Relaxed structures: CuInO2

Films of CuInO2 with (10-10) faces were cut to different thicknesses. Each has the bulk's composition, and bare surfaces. The in-plane lattice was held at the bulk's, and all atoms relaxed.

CuInO2 (R-3m), relaxed in PBE (Quantum ESPRESSO):
{"group": "R-3m", "cell": {"a": 3.347, "c": 17.477}, "sites": [["Cu", "3a", 0, 0, 0], ["In", "3b", 0, 0, 0.5], ["O", "6c", 0, 0, 0.1058]]}

The (10-10) surface of CuInO2 (R-3m), 3.9 Å film, relaxed in PBE (Quantum ESPRESSO):
16
Lattice="3.347 0 0 0 17.4761 0 0 0 15.91" pbc="T T F"
O 1.674 4.255 6.394
In 1.674 14.27 6.477
Cu 1.674 6.011 6.601
O 1.674 7.722 6.84
O 1.674 1.698 7.133
In 0 3.046 7.178
Cu 1.674 0 7.697
O 0 13.392 7.688
Cu 0 11.651 8.213
O 1.674 15.735 8.222
In 1.674 8.605 8.732
O 0 9.953 8.777
O 0 3.929 9.07
Cu 0 5.64 9.309
In 0 14.857 9.433
O 0 7.395 9.515

The (10-10) surface of CuInO2 (R-3m), 4.8 Å film, relaxed in PBE (Quantum ESPRESSO):
20
Lattice="3.347 0 0 0 17.4761 0 0 0 16.8799" pbc="T T F"
In 1.674 14.644 6.273
O 1.674 3.856 6.632
Cu 1.674 5.681 6.807
O 1.674 7.401 6.791
O 0 13.492 7.284
In 0 3.02 7.636
O 0 9.903 7.617
Cu 0 11.664 7.559
Cu 1.674 0 8.44
In 1.674 8.738 8.44
O 1.674 15.655 8.386
O 1.674 1.821 8.494
In 0 14.456 9.244
Cu 0 5.812 9.321
O 0 7.573 9.263
O 0 3.984 9.596
O 1.674 10.075 10.089
Cu 1.674 11.795 10.072
O 1.674 13.62 10.248
In 1.674 2.832 10.607

The (10-10) surface of CuInO2 (R-3m), 5.8 Å film, relaxed in PBE (Quantum ESPRESSO):
24
Lattice="3.347 0 0 0 17.4761 0 0 0 17.8499" pbc="T T F"
O 1.674 7.297 6.12
Cu 1.674 5.567 6.345
O 1.674 3.729 6.394
In 1.674 14.682 7.03
In 0 3.026 7.472
O 0 9.893 7.497
O 0 13.478 7.485
In 1.674 8.599 7.69
Cu 0 11.673 7.858
O 1.674 1.843 8.388
Cu 1.674 0.022 8.684
O 0 7.609 8.947
O 1.674 15.693 8.903
Cu 0 5.803 9.165
O 0 3.982 9.462
Cu 1.674 11.629 9.991
In 0 14.702 10.16
In 1.674 2.799 10.378
O 1.674 9.824 10.365
O 1.674 13.409 10.353
In 0 8.62 10.82
Cu 0 0.258 11.505
O 0 2.096 11.456
O 0 16.004 11.73

The (10-10) surface of CuInO2 (R-3m), 6.8 Å film, relaxed in PBE (Quantum ESPRESSO):
28
Lattice="3.347 0 0 0 17.4761 0 0 0 18.8199" pbc="T T F"
In 1.674 14.643 6.441
O 1.674 3.794 6.628
O 1.674 7.328 6.565
Cu 1.674 5.606 6.688
O 0 13.533 7.447
O 0 9.921 7.601
Cu 0 11.707 7.629
In 0 2.975 7.692
In 1.674 8.715 8.115
O 1.674 1.819 8.502
O 1.674 15.648 8.468
Cu 1.674 0.004 8.618
O 0 7.653 9.251
Cu 0 5.825 9.41
In 0 14.563 9.41
O 0 3.998 9.569
Cu 1.674 11.646 10.202
O 1.674 9.832 10.318
O 1.674 13.478 10.352
In 1.674 2.936 10.705
In 0 8.675 11.128
O 0 1.73 11.219
Cu 0 17.42 11.19
O 0 15.593 11.373
Cu 1.674 6.045 12.132
O 1.674 7.856 12.192
O 1.674 4.323 12.255
In 1.674 14.484 12.379
